Relaxed structures from a DFT study of Rh on In's site in In2O3 (Ia-3); S6-symmetric In site, neutral

They can include metastable forms, forms that only their symmetry keeps from distorting, and reference structures, such as a clean host or a free molecule. Many lattices were held, and may come from another functional.

A supercell with the defect (31 In, 48 O and 1 Rh atoms), relaxed in r2SCAN:
80
Lattice="0 0 -10.1756 0 10.1756 0 10.1756 0 0" pbc="T T T"
In 7.654 2.178 -10.156
In 2.523 2.868 -10.166
O 8.83 8.874 -9.263
O 3.669 1.347 -9.215
O 6.523 3.741 -9.202
O 1.432 6.438 -9.208
O 9.263 1.346 -8.874
O 0.961 3.668 -8.829
O 3.739 4.113 -8.75
O 8.831 6.087 -8.753
O 6.064 6.528 -8.838
O 4.089 8.753 -8.831
O 1.302 9.263 -8.83
O 6.438 0.968 -8.743
In 5.092 2.546 -7.975
In 0.02 7.654 -7.997
In 2.868 0.009 -7.653
In 7.997 10.156 -7.654
In 2.201 5.092 -7.629
In 7.292 5.097 -7.635
In 0.009 2.523 -7.308
In 5.079 7.635 -7.292
O 1.347 0.961 -6.507
O 8.838 4.112 -6.527
O 3.744 6.061 -6.512
O 6.434 9.202 -6.523
O 4.113 1.425 -6.437
O 6.061 3.664 -6.432
O 0.973 6.523 -6.434
O 9.208 8.743 -6.438
O 8.753 1.344 -6.087
O 1.425 3.738 -6.062
O 6.512 6.432 -6.061
O 3.648 8.838 -6.064
In 0 0 -5.088
In 5.088 0 -5.088
In 2.546 2.201 -5.084
In 7.635 2.884 -5.097
In 0 5.088 -5.088
In 5.088 5.088 -5.088
In 2.54 7.292 -5.079
In 7.629 7.975 -5.092
O 6.528 1.337 -4.112
O 3.664 3.744 -4.114
O 8.75 6.437 -4.113
O 1.422 8.831 -4.089
O 3.741 0.973 -3.653
O 0.968 1.432 -3.738
O 9.202 3.653 -3.741
O 6.432 4.114 -3.663
O 4.114 6.512 -3.744
O 6.062 8.75 -3.738
O 8.829 9.215 -3.668
O 1.338 6.063 -3.648
In 5.097 2.54 -2.884
In 10.167 7.653 -2.868
In 2.178 0.02 -2.521
In 2.884 5.079 -2.54
In 7.975 5.084 -2.546
In 7.308 10.167 -2.522
In 10.156 2.521 -2.178
In 5.084 7.629 -2.201
O 1.345 4.089 -1.422
O 6.437 6.062 -1.425
O 3.738 9.208 -1.432
O 8.874 0.913 -1.346
O 6.087 1.423 -1.345
O 4.112 3.648 -1.337
O 9.215 6.507 -1.346
O 0.913 8.83 -1.302
O 8.744 3.738 -0.968
O 3.653 6.435 -0.973
O 6.507 8.829 -0.961
O 1.346 1.302 -0.912
Rh 0 0 0
In 5.088 0 0
In 0 5.088 0
In 5.088 5.088 0
In 7.653 7.308 -0.009
In 2.521 7.997 -0.02

A supercell with the defect (63 In, 96 O and 1 Rh atoms), relaxed in r2SCAN:
160
Lattice="-10.1756 -10.1756 0 -10.1756 0 -10.1756 0 -10.1756 -10.1756" pbc="T T T"
O -11.52 -11.478 -19.438
O -14.284 -13.826 -19.013
O -16.614 -16.238 -18.927
In -13.06 -15.255 -17.811
In -12.353 -10.197 -17.83
In -15.264 -12.72 -17.464
In -10.167 -7.655 -17.484
O -16.61 -14.29 -16.69
O -13.913 -11.149 -16.698
O -8.831 -9.215 -16.687
O -16.239 -18.927 -16.614
O -14.29 -16.69 -16.61
O -11.144 -11.61 -16.616
O -11.601 -8.833 -16.261
O -18.927 -16.614 -16.238
O -13.839 -13.922 -16.235
In -12.72 -17.465 -15.264
In -15.266 -15.266 -15.266
In -17.811 -13.06 -15.255
In -12.72 -12.378 -15.268
In -10.179 -10.178 -15.266
In -7.63 -7.977 -15.264
O -13.827 -19.013 -14.284
O -16.69 -16.61 -14.29
O -11.602 -13.921 -14.293
O -8.752 -11.521 -14.291
O -13.834 -8.832 -14.297
O -11.149 -16.698 -13.914
O -16.235 -13.839 -13.922
O -14.293 -11.602 -13.921
O -9.206 -8.752 -13.921
O -11.146 -6.515 -13.922
O -13.922 -16.235 -13.839
O -19.013 -14.284 -13.827
O -8.833 -14.297 -13.834
O -11.521 -11.147 -13.842
O -6.429 -9.205 -13.836
In -15.255 -17.811 -13.06
In -10.176 -12.721 -13.064
In -17.464 -15.264 -12.72
In -12.378 -15.269 -12.72
In -13.064 -10.177 -12.721
In -7.975 -10.177 -12.72
In -2.867 -10.184 -12.697
In -12.374 -5.087 -12.721
In -10.197 -17.831 -12.353
In -15.268 -12.72 -12.378
In -5.087 -12.721 -12.375
In -10.174 -7.631 -12.376
O -8.833 -16.261 -11.601
O -13.921 -14.293 -11.602
O -16.616 -11.145 -11.61
O -6.43 -11.145 -11.599
O -11.519 -9.205 -11.603
O -8.83 -6.06 -11.599
O -11.478 -19.438 -11.521
O -11.147 -13.842 -11.521
O -9.205 -11.603 -11.519
O -19.438 -11.521 -11.478
O -14.291 -8.752 -11.521
O -4.091 -8.751 -11.518
O -6.055 -6.517 -11.519
O -11.137 -3.664 -11.521
O -11.61 -16.616 -11.145
O -16.697 -13.914 -11.149
O -6.515 -13.923 -11.146
O -13.842 -11.521 -11.147
O -3.664 -11.521 -11.137
O -8.748 -8.832 -11.146
O -11.599 -6.43 -11.145
In -7.654 -17.484 -10.167
In -10.178 -15.266 -10.179
In -12.721 -13.064 -10.177
In -17.83 -12.353 -10.197
In -7.631 -12.376 -10.174
In -15.266 -10.179 -10.178
In -10.176 -10.176 -10.176
In -5.085 -10.172 -10.173
In -12.72 -7.975 -10.177
In -2.521 -7.999 -10.155
In -7.63 -7.287 -10.175
In -10.173 -5.085 -10.172
In -5.088 -5.088 -10.176
In -12.697 -2.867 -10.184
O -8.752 -13.921 -9.206
O -11.603 -11.519 -9.205
O -16.687 -8.831 -9.215
O -6.509 -8.83 -9.204
O -13.836 -6.429 -9.205
O -3.654 -6.438 -9.202
O -8.741 -3.735 -9.207
O -0.913 -8.831 -8.873
O -9.214 -16.687 -8.831
O -11.521 -14.291 -8.752
O -14.297 -13.834 -8.832
O -16.261 -11.601 -8.833
O -6.06 -11.6 -8.83
O -13.921 -9.206 -8.752
O -11.146 -8.748 -8.832
O -9.204 -6.509 -8.83
O -11.518 -4.09 -8.751
O -8.873 -0.913 -8.83
O -8.832 -11.146 -8.748
O -3.735 -9.206 -8.741
O -6.43 -6.058 -8.749
In -10.177 -12.72 -7.975
In -15.264 -7.63 -7.977
In -5.083 -7.631 -7.973
In -10.155 -2.521 -7.999
In -17.484 -10.167 -7.655
In -7.977 -15.264 -7.63
In -12.376 -10.174 -7.631
In -7.287 -10.175 -7.63
In -7.973 -5.083 -7.631
In -2.887 -5.087 -7.632
In -10.175 -7.63 -7.288
In -5.096 -2.54 -7.291
O -13.922 -11.146 -6.515
O -8.83 -9.204 -6.509
O -11.519 -6.055 -6.517
O -1.338 -6.068 -6.525
O -6.43 -4.116 -6.512
O -9.205 -13.836 -6.429
O -11.145 -11.6 -6.43
O -6.058 -8.749 -6.43
O -4.116 -6.512 -6.43
O -9.203 -3.654 -6.438
O -6.517 -11.519 -6.055
O -11.599 -8.83 -6.06
O -8.749 -6.43 -6.058
O -3.662 -3.741 -6.061
O -6.525 -1.338 -6.068
In -12.721 -12.374 -5.087
In -10.172 -10.173 -5.085
In -5.088 -10.176 -5.088
In -7.631 -7.973 -5.083
In -2.54 -7.291 -5.096
In -10.176 -5.088 -5.088
In -5.085 -5.085 -5.085
In 0 -5.088 -5.088
In -7.632 -2.887 -5.087
In -5.088 0 -5.088
O -8.751 -11.518 -4.09
O -6.512 -6.43 -4.116
O -1.425 -3.737 -4.113
O -11.521 -11.136 -3.664
O -6.438 -9.202 -3.654
O -9.207 -8.741 -3.735
O -3.741 -6.061 -3.662
O -6.061 -3.662 -3.741
O -4.113 -1.424 -3.737
In -10.184 -12.697 -2.867
In -5.087 -7.632 -2.887
In -7.998 -10.155 -2.521
In -7.291 -5.096 -2.54
O -3.737 -4.113 -1.424
O -6.067 -6.525 -1.338
O -8.831 -8.873 -0.913
In -5.088 -5.088 0
Rh 0 0 0

A supercell with the defect (31 In, 48 O and 1 Rh atoms), relaxed in HSE06:
80
Lattice="0 0 -10.1514 0 10.1514 0 10.1514 0 0" pbc="T T T"
In 7.638 2.169 -10.132
In 2.516 2.862 -10.142
O 3.663 1.345 -9.191
O 6.507 3.73 -9.179
O 1.427 6.427 -9.185
O 8.811 8.855 -9.245
O 9.245 1.341 -8.855
O 0.961 3.663 -8.806
O 6.051 6.511 -8.816
O 4.077 8.735 -8.809
O 1.296 9.245 -8.811
O 6.427 0.966 -8.725
O 3.729 4.103 -8.731
O 8.809 6.075 -8.735
In 5.081 2.541 -7.957
In 0.019 7.638 -7.983
In 2.862 0.01 -7.635
In 2.194 5.081 -7.611
In 7.274 5.084 -7.618
In 7.983 10.132 -7.638
In 0.01 2.516 -7.289
In 5.067 7.618 -7.274
O 1.345 0.961 -6.488
O 8.816 4.101 -6.511
O 3.734 6.049 -6.496
O 6.421 9.179 -6.507
O 4.103 1.421 -6.422
O 6.049 3.656 -6.417
O 0.973 6.507 -6.421
O 9.185 8.725 -6.427
O 8.735 1.342 -6.075
O 3.641 8.816 -6.051
O 1.421 3.729 -6.049
O 6.496 6.417 -6.049
In 0 0 -5.076
In 5.076 0 -5.076
In 2.541 2.194 -5.07
In 7.618 2.878 -5.084
In 0 5.076 -5.076
In 5.076 5.076 -5.076
In 2.534 7.274 -5.067
In 7.611 7.957 -5.081
O 6.511 1.335 -4.101
O 3.656 3.734 -4.102
O 8.731 6.422 -4.103
O 1.417 8.809 -4.077
O 0.966 1.427 -3.725
O 9.179 3.644 -3.73
O 6.417 4.102 -3.656
O 4.102 6.496 -3.734
O 6.049 8.731 -3.729
O 8.806 9.191 -3.663
O 3.73 0.973 -3.644
O 1.335 6.051 -3.641
In 5.084 2.534 -2.878
In 10.142 7.635 -2.862
In 2.169 0.019 -2.513
In 2.878 5.067 -2.534
In 7.957 5.07 -2.541
In 7.289 10.142 -2.516
In 10.132 2.513 -2.169
In 5.071 7.611 -2.194
O 1.342 4.077 -1.417
O 6.422 6.049 -1.421
O 3.725 9.185 -1.427
O 8.855 0.906 -1.341
O 6.075 1.417 -1.342
O 4.101 3.641 -1.335
O 9.191 6.488 -1.345
O 0.907 8.811 -1.296
O 8.725 3.725 -0.966
O 3.644 6.421 -0.973
O 6.488 8.806 -0.961
O 1.341 1.296 -0.906
Rh 0 0 0
In 5.076 0 0
In 0 5.076 0
In 5.076 5.076 0
In 7.635 7.289 -0.01
In 2.513 7.983 -0.019

A supercell with the defect (31 In, 48 O and 1 Rh atoms), relaxed in PBEsol:
80
Lattice="0 0 -10.1698 0 10.1698 0 10.1698 0 0" pbc="T T T"
In 2.518 2.866 -10.16
In 7.652 2.174 -10.146
O 8.844 8.878 -9.271
O 3.667 1.346 -9.21
O 6.518 3.739 -9.195
O 1.432 6.434 -9.201
O 9.271 1.326 -8.878
O 0.959 3.667 -8.824
O 6.062 6.524 -8.834
O 4.08 8.749 -8.826
O 1.292 9.271 -8.844
O 6.434 0.969 -8.738
O 3.735 4.109 -8.747
O 8.826 6.089 -8.749
In 5.088 2.546 -7.972
In 0.024 7.652 -7.996
In 2.866 0.009 -7.652
In 7.996 10.146 -7.652
In 2.198 5.088 -7.624
In 7.286 5.095 -7.631
In 0.009 2.518 -7.304
In 5.075 7.631 -7.286
O 1.346 0.959 -6.502
O 8.834 4.108 -6.524
O 3.742 6.059 -6.506
O 6.431 9.195 -6.518
O 4.109 1.422 -6.435
O 6.059 3.663 -6.428
O 0.975 6.518 -6.43
O 9.201 8.738 -6.434
O 8.749 1.344 -6.089
O 1.422 3.735 -6.061
O 6.506 6.428 -6.059
O 3.645 8.834 -6.062
In 0 0 -5.085
In 5.085 0 -5.085
In 2.546 2.198 -5.081
In 7.631 2.884 -5.095
In 0 5.085 -5.085
In 5.085 5.085 -5.085
In 2.539 7.286 -5.075
In 7.624 7.972 -5.088
O 6.525 1.336 -4.108
O 3.663 3.742 -4.111
O 8.747 6.435 -4.109
O 1.42 8.826 -4.08
O 3.739 0.975 -3.652
O 0.969 1.432 -3.736
O 9.195 3.652 -3.739
O 6.428 4.111 -3.663
O 4.111 6.506 -3.742
O 6.061 8.747 -3.735
O 8.824 9.21 -3.667
O 1.336 6.062 -3.645
In 5.095 2.539 -2.884
In 10.161 7.652 -2.866
In 2.174 0.024 -2.518
In 2.884 5.075 -2.539
In 7.972 5.081 -2.546
In 7.304 10.16 -2.518
In 10.146 2.518 -2.174
In 5.081 7.624 -2.198
O 1.344 4.08 -1.42
O 6.435 6.061 -1.422
O 3.736 9.201 -1.432
O 8.878 0.899 -1.326
O 6.09 1.42 -1.344
O 4.108 3.645 -1.336
O 9.21 6.502 -1.346
O 0.899 8.844 -1.292
O 8.738 3.736 -0.969
O 3.652 6.43 -0.975
O 6.503 8.824 -0.959
O 1.326 1.292 -0.899
Rh 0 0 0
In 5.085 0 0
In 0 5.085 0
In 5.085 5.085 0
In 7.652 7.304 -0.009
In 2.518 7.996 -0.024
